Relaxed structures from a DFT study of P on N's site in GaN (P63mc)

They can include metastable forms and reference structures, such as a clean host or a free molecule. Learned potentials proposed many of the starting structures, and made any amorphous part.

A periodic cell (Ga36N35P, charge +2, net moment 2 μB), relaxed in HSE06:
72
Lattice="9.5516 0 0 4.7758 8.2719 0 0 0 10.3689" pbc="T T T"
Ga 4.781 4.597 0.005
N 3.206 1.847 1.938
N 6.345 1.852 1.94
P 9.558 1.869 1.887
N 11.154 4.617 1.95
N 6.385 7.311 1.941
N 12.731 7.33 1.945
N 4.77 4.593 1.959
N 7.934 4.633 1.95
N 9.555 7.357 1.959
Ga 4.775 0.907 2.603
Ga 3.186 3.689 2.604
Ga 6.359 3.697 2.605
Ga 4.782 6.42 2.6
Ga 7.966 6.433 2.6
Ga 11.131 6.433 2.606
Ga 1.829 0.755 2.693
Ga 7.709 0.773 2.724
Ga 9.525 3.936 2.73
N 4.78 0.926 4.539
N 3.185 3.689 4.546
N 6.372 3.688 4.549
N 4.779 6.437 4.543
N 7.967 6.447 4.545
N 11.148 6.448 4.546
N 1.613 0.913 4.583
N 7.938 0.913 4.601
N 9.552 3.733 4.626
Ga 3.214 1.869 5.201
Ga 6.343 1.871 5.214
Ga 9.554 1.86 5.177
Ga 4.778 4.601 5.196
Ga 7.933 4.624 5.225
Ga 11.175 4.621 5.221
Ga 6.366 7.322 5.206
Ga 12.746 7.322 5.213
Ga 9.556 7.362 5.202
N 3.204 1.85 7.131
N 9.556 1.836 7.135
N 6.353 1.851 7.144
N 4.776 4.595 7.144
N 6.37 7.328 7.133
N 12.738 7.332 7.142
N 9.554 7.354 7.144
N 7.943 4.606 7.157
N 11.161 4.606 7.154
Ga 1.632 0.895 7.693
Ga 7.933 0.9 7.702
Ga 9.552 3.705 7.711
Ga 4.779 0.914 7.782
Ga 3.193 3.681 7.788
Ga 6.36 3.683 7.793
Ga 4.779 6.424 7.787
Ga 7.969 6.438 7.789
Ga 11.14 6.438 7.79
N 1.652 0.887 9.641
N 4.789 0.919 9.732
N 7.938 0.901 9.664
N 3.19 3.678 9.742
N 6.376 3.681 9.745
N 9.559 3.703 9.686
N 4.784 6.436 9.742
N 7.976 6.434 9.736
N 11.149 6.435 9.739
Ga 9.581 1.809 9.972
Ga 3.198 1.838 10.333
Ga 6.375 1.843 10.338
Ga 6.382 7.344 10.345
Ga 12.741 7.348 10.343
Ga 7.962 4.601 10.36
Ga 11.154 4.6 10.353
Ga 9.56 7.356 10.364

A periodic cell (Ga36N35P, charge +4, net moment 2 μB), relaxed in DD-RSH-CAM:
72
Lattice="9.5516 0 0 4.7758 8.2719 0 0 0 10.3689" pbc="T T T"
N 8.276 1.103 0.018
Ga 4.795 4.607 0.006
Ga 9.577 7.367 0.009
Ga 6.348 1.91 0.104
Ga 12.787 7.3 0.105
P 9.087 1.574 1.401
N 3.134 1.836 1.935
N 7.917 4.587 1.937
N 11.119 4.551 1.933
N 6.34 7.32 1.937
N 4.756 4.584 1.954
N 9.532 7.34 1.964
N 6.295 1.831 2.053
N 12.693 7.291 2.054
Ga 1.758 0.77 2.649
Ga 4.689 0.889 2.616
Ga 3.177 3.672 2.597
Ga 6.327 3.696 2.632
Ga 4.772 6.389 2.632
Ga 7.945 6.424 2.586
Ga 11.076 6.371 2.614
Ga 9.508 3.898 2.65
Ga 7.554 0.682 2.92
N 1.584 0.913 4.546
N 4.763 0.906 4.548
N 3.188 3.68 4.534
N 9.541 3.676 4.547
N 7.966 6.438 4.525
N 11.125 6.431 4.547
N 6.354 3.693 4.56
N 4.783 6.414 4.56
N 7.923 0.898 4.76
Ga 9.585 1.86 5.138
Ga 3.205 1.865 5.179
Ga 6.266 1.906 5.219
Ga 4.769 4.592 5.218
Ga 7.92 4.621 5.183
Ga 11.176 4.602 5.179
Ga 12.742 7.231 5.217
Ga 6.37 7.307 5.181
Ga 9.543 7.348 5.216
N 3.253 1.86 7.11
N 7.932 4.629 7.111
N 11.198 4.641 7.11
N 6.384 7.31 7.108
N 6.36 1.876 7.168
N 4.791 4.603 7.162
N 12.765 7.326 7.166
N 9.574 7.364 7.162
Ga 7.942 0.908 7.276
N 9.597 1.863 7.274
Ga 1.767 0.831 7.65
Ga 9.565 3.869 7.65
Ga 4.808 0.918 7.81
Ga 3.207 3.689 7.78
Ga 6.375 3.706 7.808
Ga 4.805 6.424 7.808
Ga 7.984 6.447 7.786
Ga 11.159 6.46 7.81
Ga 9.745 1.946 9.412
N 1.727 0.891 9.613
N 9.596 3.802 9.616
N 3.211 3.692 9.732
N 7.992 6.451 9.734
N 4.863 0.939 9.762
N 6.405 3.681 9.76
N 4.798 6.464 9.76
N 11.204 6.497 9.764
Ga 3.232 1.862 10.341
Ga 7.983 4.619 10.346
Ga 11.187 4.623 10.341
Ga 6.401 7.36 10.345

A periodic cell (Ga36N35P, charge +3, net moment 1 μB), relaxed in DD-RSH-CAM:
72
Lattice="9.5516 0 0 4.7758 8.2719 0 0 0 10.3689" pbc="T T T"
Ga 4.799 4.606 0.004
Ga 9.587 7.376 0.009
N 8.318 1.119 0.119
Ga 6.406 1.909 0.123
Ga 12.809 7.341 0.139
P 9.168 1.671 1.543
N 3.119 1.815 1.941
N 4.742 4.556 1.95
N 7.884 4.64 1.935
N 11.106 4.556 1.928
N 6.342 7.287 1.941
N 9.53 7.344 1.959
N 6.313 1.816 2.073
N 12.668 7.23 2.067
Ga 9.47 3.811 2.542
Ga 1.648 0.772 2.607
Ga 4.685 0.885 2.618
Ga 3.15 3.66 2.587
Ga 6.332 3.696 2.622
Ga 11.061 6.349 2.61
Ga 4.765 6.37 2.622
Ga 7.941 6.436 2.589
Ga 7.614 0.645 2.89
N 1.579 0.904 4.543
N 3.182 3.672 4.532
N 9.532 3.666 4.505
N 7.965 6.443 4.535
N 4.758 0.905 4.553
N 6.354 3.689 4.556
N 4.783 6.407 4.559
N 11.118 6.423 4.551
N 7.922 0.883 4.762
Ga 9.581 1.858 5.116
Ga 3.191 1.853 5.169
Ga 6.268 1.898 5.2
Ga 4.767 4.584 5.209
Ga 7.93 4.617 5.159
Ga 11.155 4.59 5.155
Ga 12.737 7.217 5.211
Ga 6.367 7.31 5.178
Ga 9.543 7.348 5.21
N 3.248 1.856 7.11
N 7.936 4.632 7.096
N 11.198 4.642 7.096
N 6.381 7.319 7.113
N 6.364 1.875 7.156
N 4.792 4.601 7.16
N 12.767 7.324 7.163
N 9.579 7.369 7.162
Ga 7.954 0.911 7.256
N 9.596 1.87 7.287
Ga 1.752 0.844 7.669
Ga 9.566 3.868 7.653
Ga 4.812 0.925 7.814
Ga 3.205 3.688 7.773
Ga 6.383 3.705 7.802
Ga 4.807 6.425 7.812
Ga 7.984 6.451 7.778
Ga 11.164 6.46 7.812
Ga 9.728 1.968 9.481
N 1.725 0.904 9.627
N 9.599 3.838 9.598
N 3.212 3.694 9.726
N 7.997 6.469 9.722
N 4.889 0.955 9.769
N 6.413 3.683 9.756
N 4.801 6.464 9.762
N 11.223 6.519 9.764
Ga 3.241 1.864 10.349
Ga 11.194 4.642 10.347
Ga 7.982 4.638 10.352
Ga 6.401 7.363 10.357

A periodic cell (Ga36N35P, charge +2), relaxed in DD-RSH-CAM:
72
Lattice="9.5516 0 0 4.7758 8.2719 0 0 0 10.3689" pbc="T T T"
Ga 4.799 4.609 0.008
Ga 9.589 7.375 0.012
N 8.295 1.114 0.104
Ga 6.414 1.899 0.149
Ga 12.81 7.363 0.149
P 9.241 1.656 1.604
N 3.136 1.815 1.935
N 7.881 4.625 1.933
N 11.102 4.564 1.934
N 6.355 7.267 1.933
N 4.735 4.57 1.952
N 9.524 7.335 1.96
N 6.243 1.824 2.074
N 12.662 7.249 2.074
Ga 1.647 0.783 2.548
Ga 9.464 3.788 2.548
Ga 4.68 0.887 2.615
Ga 3.147 3.654 2.58
Ga 6.319 3.681 2.616
Ga 4.756 6.387 2.616
Ga 7.941 6.421 2.588
Ga 11.07 6.365 2.614
Ga 7.647 0.737 2.847
N 1.577 0.905 4.51
N 3.178 3.674 4.53
N 9.532 3.672 4.512
N 7.96 6.435 4.536
N 4.746 0.899 4.559
N 6.348 3.687 4.559
N 4.774 6.411 4.559
N 11.111 6.42 4.558
N 7.907 0.889 4.754
Ga 9.572 1.851 5.112
Ga 3.179 1.847 5.158
Ga 6.271 1.883 5.196
Ga 4.762 4.588 5.207
Ga 7.93 4.608 5.164
Ga 11.149 4.588 5.158
Ga 12.725 7.247 5.195
Ga 6.362 7.322 5.163
Ga 9.537 7.345 5.211
N 3.246 1.857 7.102
N 7.94 4.622 7.104
N 11.193 4.638 7.103
N 6.381 7.321 7.103
N 6.367 1.871 7.161
N 9.608 1.87 7.218
N 4.79 4.602 7.16
N 12.764 7.334 7.16
N 9.576 7.365 7.163
Ga 7.969 0.924 7.294
Ga 1.729 0.858 7.657
Ga 9.568 3.825 7.657
Ga 4.809 0.923 7.811
Ga 3.201 3.685 7.773
Ga 6.38 3.7 7.806
Ga 4.803 6.431 7.806
Ga 7.981 6.446 7.774
Ga 11.164 6.458 7.812
N 1.757 0.888 9.598
Ga 9.779 1.97 9.64
N 9.607 3.836 9.599
N 3.211 3.692 9.727
N 8.002 6.459 9.718
N 4.896 0.949 9.761
N 6.407 3.68 9.757
N 4.798 6.466 9.757
N 11.229 6.521 9.763
Ga 3.26 1.857 10.357
Ga 7.981 4.628 10.354
Ga 11.198 4.652 10.358
Ga 6.405 7.356 10.354

A periodic cell (Ga36N35P), relaxed in DD-RSH-CAM:
72
Lattice="9.5516 0 0 4.7758 8.2719 0 0 0 10.3689" pbc="T T T"
Ga 4.782 4.6 0.015
Ga 9.557 7.357 0.002
P 9.552 1.837 1.917
N 3.232 1.836 1.95
N 6.32 1.837 1.951
N 4.777 4.596 1.964
N 7.939 4.636 1.95
N 11.166 4.637 1.95
N 6.393 7.313 1.951
N 12.711 7.311 1.951
N 9.552 7.352 1.961
Ga 4.777 0.918 2.594
Ga 3.183 3.675 2.588
Ga 6.372 3.675 2.589
Ga 4.777 6.438 2.589
Ga 7.962 6.434 2.593
Ga 11.143 6.434 2.594
Ga 1.781 0.812 2.688
Ga 7.773 0.811 2.687
Ga 9.553 3.892 2.687
N 4.782 0.919 4.548
N 3.191 3.681 4.544
N 6.373 3.681 4.545
N 4.782 6.437 4.545
N 7.969 6.44 4.548
N 11.146 6.44 4.548
N 1.638 0.9 4.617
N 7.927 0.901 4.616
N 9.558 3.727 4.617
Ga 9.557 1.842 5.145
Ga 3.214 1.855 5.205
Ga 6.35 1.855 5.205
Ga 4.781 4.6 5.185
Ga 7.943 4.614 5.205
Ga 11.172 4.614 5.205
Ga 6.375 7.33 5.206
Ga 12.74 7.33 5.206
Ga 9.557 7.357 5.193
N 9.552 1.838 7.116
N 3.205 1.851 7.14
N 6.348 1.851 7.14
N 4.777 4.595 7.143
N 7.938 4.607 7.14
N 11.166 4.606 7.14
N 6.367 7.328 7.141
N 12.737 7.328 7.141
N 9.552 7.353 7.144
Ga 1.617 0.906 7.706
Ga 7.937 0.906 7.707
Ga 9.553 3.704 7.706
Ga 4.777 0.917 7.791
Ga 3.191 3.68 7.792
Ga 6.363 3.68 7.792
Ga 4.777 6.428 7.792
Ga 7.963 6.435 7.791
Ga 11.143 6.435 7.79
N 1.638 0.901 9.639
N 7.928 0.902 9.64
N 9.558 3.728 9.638
N 4.783 0.921 9.736
N 3.189 3.68 9.745
N 6.375 3.68 9.745
N 4.782 6.44 9.745
N 7.968 6.439 9.736
N 11.148 6.44 9.736
Ga 9.559 1.844 10.063
Ga 3.184 1.834 10.362
Ga 6.38 1.835 10.362
Ga 7.975 4.598 10.362
Ga 11.14 4.599 10.362
Ga 6.377 7.367 10.362
Ga 12.738 7.367 10.362

A periodic cell (Ga36N35P, charge +1, net moment 1 μB), relaxed in DD-RSH-CAM:
72
Lattice="9.5516 0 0 4.7758 8.2719 0 0 0 10.3689" pbc="T T T"
Ga 4.781 4.598 0.007
N 3.197 1.835 1.946
N 6.357 1.844 1.945
P 9.573 1.857 1.881
N 7.932 4.64 1.946
N 11.153 4.618 1.947
N 6.392 7.3 1.946
N 12.731 7.324 1.946
N 4.769 4.585 1.96
N 9.559 7.357 1.958
Ga 4.771 0.909 2.599
Ga 3.179 3.68 2.598
Ga 6.367 3.693 2.597
Ga 4.785 6.419 2.596
Ga 7.966 6.434 2.595
Ga 11.138 6.429 2.596
Ga 1.782 0.755 2.718
Ga 7.731 0.768 2.737
Ga 9.522 3.919 2.709
N 4.787 0.923 4.54
N 3.19 3.681 4.544
N 6.374 3.684 4.544
N 4.785 6.434 4.544
N 7.974 6.443 4.545
N 11.152 6.444 4.541
N 1.635 0.897 4.62
N 7.938 0.904 4.618
N 9.556 3.727 4.618
Ga 3.217 1.858 5.209
Ga 6.348 1.865 5.214
Ga 9.567 1.85 5.166
Ga 4.781 4.598 5.191
Ga 7.94 4.62 5.213
Ga 11.175 4.617 5.208
Ga 6.377 7.321 5.216
Ga 12.749 7.32 5.216
Ga 9.561 7.358 5.198
N 9.556 1.841 7.126
N 3.209 1.851 7.138
N 6.352 1.853 7.141
N 4.778 4.595 7.144
N 7.939 4.61 7.141
N 11.169 4.61 7.138
N 6.37 7.326 7.143
N 12.742 7.329 7.143
N 9.557 7.355 7.144
Ga 1.626 0.901 7.701
Ga 7.938 0.905 7.703
Ga 9.554 3.716 7.7
Ga 4.78 0.917 7.788
Ga 3.193 3.682 7.788
Ga 6.364 3.684 7.79
Ga 4.781 6.425 7.792
Ga 7.968 6.438 7.79
Ga 11.145 6.437 7.789
N 1.641 0.899 9.638
N 7.935 0.904 9.644
N 9.559 3.733 9.635
N 4.787 0.925 9.739
N 3.189 3.68 9.743
N 6.377 3.683 9.744
N 4.785 6.438 9.745
N 7.973 6.442 9.736
N 11.153 6.443 9.739
Ga 9.567 1.851 10.008
Ga 3.185 1.836 10.341
Ga 6.384 1.84 10.339
Ga 11.142 4.601 10.347
Ga 12.744 7.365 10.345
Ga 7.974 4.603 10.353
Ga 6.38 7.362 10.353
Ga 9.561 7.358 10.364

A periodic cell (Ga36N35P, charge +2, net moment 2 μB), relaxed in DD-RSH-CAM:
72
Lattice="9.5516 0 0 4.7758 8.2719 0 0 0 10.3689" pbc="T T T"
Ga 4.781 4.596 0.006
N 3.204 1.85 1.936
N 6.347 1.854 1.939
P 9.559 1.88 1.875
N 6.383 7.313 1.941
N 12.732 7.333 1.946
N 4.77 4.595 1.961
N 7.935 4.632 1.953
N 11.152 4.617 1.952
N 9.554 7.358 1.961
Ga 4.775 0.91 2.6
Ga 3.186 3.692 2.605
Ga 6.36 3.699 2.606
Ga 4.782 6.421 2.601
Ga 7.964 6.433 2.598
Ga 11.133 6.434 2.604
Ga 1.843 0.749 2.698
Ga 7.699 0.769 2.731
Ga 9.525 3.949 2.742
N 4.78 0.926 4.537
N 3.185 3.69 4.547
N 4.779 6.437 4.543
N 7.967 6.448 4.544
N 11.147 6.449 4.546
N 1.612 0.914 4.583
N 7.938 0.914 4.605
N 6.372 3.69 4.55
N 9.552 3.735 4.635
Ga 3.214 1.871 5.201
Ga 6.341 1.873 5.214
Ga 9.553 1.861 5.179
Ga 4.778 4.602 5.197
Ga 7.931 4.626 5.228
Ga 11.175 4.623 5.224
Ga 6.366 7.321 5.206
Ga 12.746 7.322 5.214
Ga 9.555 7.362 5.202
N 9.556 1.833 7.14
N 3.206 1.85 7.13
N 6.351 1.851 7.144
N 4.776 4.595 7.145
N 6.37 7.324 7.132
N 12.738 7.328 7.142
N 9.554 7.353 7.145
N 7.942 4.605 7.16
N 11.161 4.606 7.157
Ga 1.637 0.891 7.687
Ga 7.928 0.897 7.697
Ga 9.552 3.707 7.708
Ga 4.779 0.913 7.782
Ga 3.194 3.681 7.788
Ga 6.359 3.683 7.794
Ga 4.779 6.423 7.787
Ga 7.969 6.438 7.79
Ga 11.139 6.438 7.792
N 1.657 0.883 9.635
N 4.79 0.919 9.733
N 7.936 0.898 9.658
N 3.19 3.677 9.743
N 6.376 3.68 9.747
N 9.56 3.699 9.689
N 4.784 6.436 9.743
N 7.977 6.432 9.738
N 11.149 6.434 9.742
Ga 9.583 1.8 9.939
Ga 3.199 1.837 10.329
Ga 6.376 1.842 10.334
Ga 6.383 7.343 10.343
Ga 12.741 7.348 10.342
Ga 7.962 4.6 10.361
Ga 11.155 4.599 10.354
Ga 9.56 7.355 10.363

A periodic cell (Ga36N35P, charge +4), relaxed in DD-RSH-CAM:
72
Lattice="9.5516 0 0 4.7758 8.2719 0 0 0 10.3689" pbc="T T T"
Ga 7.949 4.593 0.024
Ga 11.13 4.56 0.042
Ga 7.831 0.615 1.772
N 12.681 7.044 1.781
N 3.266 1.828 1.915
N 6.391 1.81 1.885
N 4.793 4.526 1.933
N 6.369 7.245 1.892
N 9.547 7.328 1.934
N 7.986 4.529 1.981
N 11.078 4.473 2.001
Ga 2.006 0.653 2.521
Ga 4.759 6.356 2.55
Ga 4.863 0.88 2.57
Ga 6.388 3.649 2.587
Ga 3.182 3.667 2.578
Ga 11.091 6.34 2.579
Ga 7.991 6.353 2.562
Ga 9.515 3.693 2.809
P 9.243 1.363 3.396
N 1.185 0.985 4.253
N 4.797 0.977 4.519
N 3.163 3.736 4.522
N 6.385 3.732 4.536
N 4.729 6.451 4.497
N 11.162 6.545 4.523
N 7.914 6.555 4.502
N 8.162 1.115 4.691
N 9.558 3.894 4.755
Ga 6.279 7.358 5.125
Ga 6.384 1.933 5.173
Ga 3.333 2.002 5.205
Ga 4.775 4.626 5.156
Ga 7.901 4.742 5.229
Ga 11.199 4.737 5.23
Ga 9.54 7.402 5.165
Ga 12.753 7.397 5.178
Ga 9.534 2.205 5.619
N 3.171 1.862 7.093
N 6.379 1.854 7.129
N 4.766 4.593 7.097
N 6.349 7.39 7.061
N 9.533 7.37 7.102
N 12.731 7.375 7.135
N 7.926 4.648 7.157
N 11.163 4.63 7.155
N 9.553 1.894 7.458
Ga 4.776 0.917 7.732
Ga 4.787 6.42 7.713
Ga 11.113 6.457 7.749
Ga 1.675 0.882 7.767
Ga 7.89 0.886 7.779
Ga 3.182 3.716 7.79
Ga 6.356 3.713 7.766
Ga 9.543 3.879 7.843
Ga 7.945 6.477 7.764
N 4.82 6.374 9.649
N 1.637 0.879 9.733
N 4.771 0.903 9.675
N 3.174 3.669 9.736
N 6.382 3.682 9.707
N 7.966 6.419 9.713
N 11.09 6.372 9.682
Ga 9.582 1.841 9.812
N 9.537 3.705 9.768
N 7.961 0.852 9.923
Ga 12.735 7.12 10.208
Ga 3.215 1.84 10.322
Ga 6.287 1.884 10.282
Ga 6.371 7.295 10.31
Ga 9.546 7.339 10.338
Ga 4.786 4.56 10.352

A periodic cell (Ga36N35P, charge +4), relaxed in HSE06:
72
Lattice="9.5516 0 0 4.7758 8.2719 0 0 0 10.3689" pbc="T T T"
Ga 7.948 4.596 0.028
Ga 11.132 4.563 0.046
Ga 7.833 0.616 1.771
N 12.683 7.042 1.782
N 3.265 1.829 1.917
N 6.39 1.811 1.886
N 4.793 4.526 1.935
N 6.367 7.245 1.889
N 9.548 7.327 1.935
N 7.985 4.528 1.981
N 11.077 4.469 2.001
Ga 2.001 0.655 2.513
Ga 4.862 0.878 2.574
Ga 6.386 3.648 2.589
Ga 3.184 3.669 2.58
Ga 11.091 6.336 2.581
Ga 4.759 6.355 2.552
Ga 7.992 6.353 2.564
Ga 9.513 3.683 2.806
P 9.239 1.368 3.37
N 1.174 0.984 4.248
N 4.798 0.978 4.521
N 3.165 3.734 4.524
N 6.382 3.733 4.536
N 4.728 6.454 4.496
N 11.159 6.545 4.521
N 7.916 6.556 4.502
N 8.156 1.116 4.673
N 9.557 3.894 4.751
Ga 6.281 7.366 5.123
Ga 6.391 1.931 5.172
Ga 3.34 2.003 5.214
Ga 4.776 4.632 5.16
Ga 7.9 4.743 5.228
Ga 11.199 4.738 5.23
Ga 9.539 7.403 5.17
Ga 12.75 7.404 5.175
Ga 9.536 2.206 5.616
N 3.174 1.862 7.097
N 6.378 1.853 7.127
N 4.766 4.593 7.099
N 6.35 7.39 7.057
N 9.534 7.371 7.105
N 12.731 7.374 7.13
N 7.925 4.646 7.157
N 11.164 4.627 7.155
N 9.554 1.893 7.454
Ga 4.778 0.916 7.737
Ga 4.787 6.423 7.711
Ga 11.114 6.456 7.749
Ga 1.674 0.881 7.767
Ga 7.891 0.885 7.778
Ga 3.182 3.715 7.794
Ga 6.355 3.711 7.768
Ga 9.542 3.877 7.843
Ga 7.944 6.476 7.764
N 4.821 6.373 9.645
N 1.639 0.879 9.735
N 4.773 0.901 9.678
N 3.174 3.67 9.738
N 6.383 3.683 9.708
N 7.966 6.418 9.711
N 11.089 6.372 9.681
Ga 9.584 1.842 9.826
N 9.537 3.705 9.771
N 7.961 0.851 9.92
Ga 12.736 7.117 10.207
Ga 3.219 1.841 10.323
Ga 6.287 1.887 10.285
Ga 6.371 7.293 10.31
Ga 9.546 7.338 10.341
Ga 4.787 4.561 10.355
